Relaxed structures: Y5SbBi4

Films of Y5SbBi4 were cut with (100) or (110) faces. Each has the bulk's composition, and bare surfaces. Indices refer to the conventional cell of the ordered crystal (I4/m). On the cubic axes of the simpler crystal in which Sb and Bi aren't told apart, (100) is of the type {310} and (110) is of the type {210}. The in-plane lattice was held at the bulk's, and all atoms relaxed.

The (100) surface of Y5SbBi4 (I4/m), 9.8 Å film, relaxed in r2SCAN (VASP):
20
Lattice="6.2982 0 0 0 9.9605 0 0 0 21.9159" pbc="T T F"
Bi 0 0.898 6.29
Y 3.149 0.725 6.687
Bi 3.149 7.791 7.343
Y 0 7.957 7.572
Sb 0 5.02 8.461
Y 3.149 5.028 8.632
Y 0 2.05 9.255
Bi 3.149 2.01 9.468
Bi 0 8.995 10.428
Y 3.149 8.961 10.483
Y 0 5.98 11.433
Bi 3.149 5.946 11.488
Bi 0 2.971 12.448
Y 3.149 2.93 12.661
Y 0 9.913 13.284
Sb 3.149 9.921 13.455
Y 3.149 6.984 14.344
Bi 0 7.15 14.573
Y 0 4.255 15.229
Bi 3.149 4.082 15.626

The (100) surface of Y5SbBi4 (I4/m), 9.8 Å film, relaxed in PBEsol (VASP):
20
Lattice="6.2116 0 0 0 9.8243 0 0 0 21.9159" pbc="T T F"
Bi 0 0.904 6.365
Y 3.106 0.748 6.751
Bi 3.106 7.689 7.372
Y 0 7.849 7.616
Sb 0 4.953 8.494
Y 3.106 4.951 8.642
Y 0 2.018 9.304
Bi 3.106 1.984 9.515
Bi 0 8.877 10.443
Y 3.106 8.83 10.485
Y 0 5.907 11.431
Bi 3.106 5.859 11.473
Bi 0 2.928 12.401
Y 3.106 2.894 12.612
Y 0 9.785 13.274
Sb 3.106 9.783 13.422
Y 3.106 6.887 14.3
Bi 0 7.047 14.543
Y 0 4.165 15.165
Bi 3.106 4.008 15.551

The (110) surface of Y5SbBi4 (I4/m), 13.9 Å film, relaxed in r2SCAN (VASP):
20
Lattice="6.2982 0 0 -3.1491 7.0432 0 0 0 25.4944" pbc="T T F"
Bi 3.149 1.472 6.251
Y 0 1.573 6.664
Bi 0 4.317 7.758
Y 3.149 4.097 7.97
Y 3.149 0.042 9.113
Sb 3.149 7.003 9.186
Y 0 2.791 10.636
Bi 3.149 2.795 10.712
Bi 0 5.64 12.008
Y 3.149 5.679 12.009
Bi 0 1.403 13.486
Y 3.149 1.365 13.486
Bi 3.149 4.248 14.783
Y 0 4.252 14.858
Sb 3.149 0.04 16.308
Y 3.149 7.001 16.382
Y 3.149 2.947 17.524
Bi 0 2.726 17.736
Y 0 5.47 18.83
Bi 3.149 5.571 19.243

The (110) surface of Y5SbBi4 (I4/m), 13.9 Å film, relaxed in PBEsol (VASP):
20
Lattice="6.2116 0 0 -3.1058 6.9468 0 0 0 25.4944" pbc="T T F"
Bi 3.106 1.427 6.334
Y 0 1.528 6.743
Bi 0 4.273 7.792
Y 3.106 4.048 8.022
Y 3.106 0.045 9.182
Sb 3.106 6.896 9.244
Y 0 2.743 10.645
Bi 3.106 2.765 10.74
Bi 0 5.551 12.021
Y 3.106 5.603 12.023
Y 3.106 1.344 13.472
Bi 0 1.396 13.474
Y 0 4.203 14.85
Bi 3.106 4.182 14.754
Sb 3.106 0.05 16.25
Y 3.106 6.902 16.312
Y 3.106 2.899 17.472
Bi 0 2.674 17.703
Y 0 5.419 18.752
Bi 3.106 5.52 19.161
